Computed properties of FeCo6Ge (P-6m2)

The starting structure is a calculated one from the Alexandria database (agm005804724).

The geometry is from PBEsol (VASP, 500 eV cutoff) under symmetry constraints. Single-point runs followed with the hybrid HSE06 (our DFT code).

Computing times, on virtual CPUs of a shared AMD EPYC server
Method | k-points | One run
PBEsol (VASP) | 8×8×9 | not given
MS-PBEl (VASP) | 8×8×9 | not given
r2SCAN (our DFT code) | 8×8×9 | 78 s on 1 CPU
HSE06 (our DFT code) | 7×7×7 | 92 s on 8 CPUs
HISS (our DFT code) | 7×7×7 | 1.8 min on 8 CPUs
PBEsol+DMFT (w2dynamics) | 14×14×14 | not given
One run is the wall time to compute the 8-atom cell from scratch, at fixed geometry with those k-points, plus any analysis of its bands, orbitals and charges, which differs between methods. DMFT's k-points and times are for primitive cells, which can have fewer atoms, and one run covers its bands and all the iterations of its loop.

The anisotropy is the energy with the spins across an axis, as a mean over such directions, less that with them along it. Here that axis is the crystal's main axis of symmetry. It is the spin-orbit part alone, with no dipolar or shape energy, for a perfectly ordered crystal at 0 K, from the magnetic force theorem on a finer k-mesh than the one listed (in the first method, 15×15×16). In tests on 17 metals, PBEsol gave the measured sign for 16, but came within a factor of two for only 10. HSE06 tends to make a metal's bands too wide and its moments too large, so a GGA is often nearer to measurement. Bulk FeCo6Ge was computed with parallel spins. At its relaxed geometry under PBEsol, the lower of two antiparallel starts ends about 45 meV per magnetic atom higher, and no other order was tried. A review of the runs doubts the spin moment per atom from HISS (our DFT code), as the run may have ended in a false, metastable or unconverged electronic or spin state.

The crystal is hexagonal (P-6m2). Its primitive cell in fractional coordinates:
a, b, c = 4.963, 4.963, 4.012 Å; α, β, γ = 90°, 90°, 120°
Fe 0 0 0
Co 0.5011 0.4989 0
Co 0.9979 0.4989 0
Co 0.5011 0.0021 0
Co 0.8334 0.1666 0.5
Co 0.3331 0.1666 0.5
Co 0.8334 0.6669 0.5
Ge 0.3333 0.6667 0.5

Formation energy (eV/atom): PBEsol gives −0.037
Spin moment per atom (μB): PBEsol gives 1.28, HSE06 gives 1.66
Volume per atom (Å³): PBEsol gives 10.70
Magnetocrystalline anisotropy (positive for an easy axis), in meV/atom: PBEsol gives −0.109

It has no band gap in PBEsol, and the states at the Fermi level are mainly Co d. It has none in HSE06 or HISS either. r2SCAN in our DFT code disagrees on the magnetocrystalline anisotropy (positive for an easy axis), giving 0.039 meV/atom. Dynamical mean-field theory (PBEsol+DMFT in w2dynamics; U = 7.3 eV and J = 0.88 eV on Co d; U = 6.6 eV and J = 0.82 eV on Fe d) describes the paramagnet at 600 K. Such results depend on U and J. The paramagnet is a metal whose quasiparticles are damped, so its mass enhancement is rough. It has a mass enhancement of 2.1 and unscreened d moments of up to 1.5 μB.

At 0 K, LDA in our DFT code finds no imaginary vibration at the zone centre, though r2SCAN in our DFT code finds it unstable against strain.